Relaxed structures: GeSi2N4

One point defect at a time was put into GeSi2N4: N vacancy (site 4 of 8); Ge vacancy (site 1 of 2). The perfect cell has 28 atoms. Its lattice was held, and the atoms relaxed.

GeSi2N4 (Pm), relaxed in PBEsol (VASP):
{"group": "Pm", "cell": {"a": 7.758, "b": 2.967, "c": 7.766, "beta": 119.79}, "sites": [["Ge", "1a", 0.1775, 0, 0.4095], ["Ge", "1b", 0.7611, 0.5, 0.1691], ["N", "1a", 0.3354, 0, 0.295], ["N", "1a", 0.3404, 0, 0.678], ["N", "1a", 0.6963, 0, 0.0171], ["N", "1a", 0.971, 0, 0.6726], ["N", "1b", 0.0276, 0.5, 0.3349], ["N", "1b", 0.3001, 0.5, 0.9706], ["N", "1b", 0.6635, 0.5, 0.3398], ["N", "1b", 0.668, 0.5, 0.6964], ["Si", "1a", 0.2324, 0, 0.8285], ["Si", "1a", 0.5934, 0, 0.763], ["Si", "1b", 0.4065, 0.5, 0.2301], ["Si", "1b", 0.8269, 0.5, 0.5954]]}

A neutral N vacancy (site 4 of 8) in GeSi2N4 (Pm), 28-atom cell, spin-polarized, relaxed in PBEsol (VASP):
27
Lattice="0 -5.9336 0 -3.8688 0 -6.7247 7.7663 2.9668 -0.0165" pbc="T T T"
N 1.455 -2.969 -6.541
N 1.455 0.002 -6.541
Si 1.414 -1.483 -5.561
Si 1.45 1.483 -5.571
Ge -1.636 -4.45 -5.283
Ge -1.631 -1.483 -5.121
N -2.551 -2.986 -4.67
N -2.551 0.019 -4.67
N 0.059 -4.45 -4.526
N 2.824 -1.483 -4.507
N 2.832 1.483 -4.498
N 0.073 -1.483 -4.448
Si 3.63 -2.962 -3.99
Si 3.63 -0.005 -3.99
Si 0.195 -4.45 -2.779
Si 0.231 -1.483 -2.715
N 1.001 -2.989 -2.267
N 3.947 -2.971 -2.283
N 1.001 0.022 -2.267
N 3.947 0.004 -2.283
N 6.377 -1.483 -2.033
N 6.389 1.483 -2.018
Si 5.541 -2.965 -1.578
Si 5.541 -0.002 -1.578
Ge 2.489 -3.06 -1.135
Ge 2.489 0.094 -1.135
N 2.469 -1.483 -0.198

A neutral Ge vacancy (site 1 of 2) in GeSi2N4 (Pm), 28-atom cell, spin-polarized, relaxed in PBEsol (VASP):
27
Lattice="0 -5.9336 0 -3.8688 0 -6.7247 7.7663 2.9668 -0.0165" pbc="T T T"
N 1.412 -2.967 -6.516
N 1.487 0 -6.473
Si 1.378 -1.485 -5.538
Si 1.378 1.485 -5.538
Ge -1.65 -4.451 -5.216
Ge -1.65 -1.483 -5.216
N -2.632 -2.967 -4.756
N -2.587 0 -4.766
N 2.788 -1.497 -4.487
N 2.788 1.497 -4.487
N 0.025 -4.432 -4.439
N 0.025 -1.502 -4.439
Si 3.632 -2.967 -4.031
Si 3.567 0 -4.005
Si 0.209 -4.473 -2.69
Si 0.209 -1.46 -2.69
N 4.054 0 -2.351
N 3.972 -2.967 -2.337
N 0.981 0 -2.277
N 0.968 -2.967 -2.237
N 6.375 -1.483 -1.958
N 6.375 1.483 -1.958
Si 5.53 -2.967 -1.55
Si 5.549 0 -1.483
Ge 2.494 -2.967 -1.239
N 2.697 -4.487 -0.25
N 2.697 -1.446 -0.25
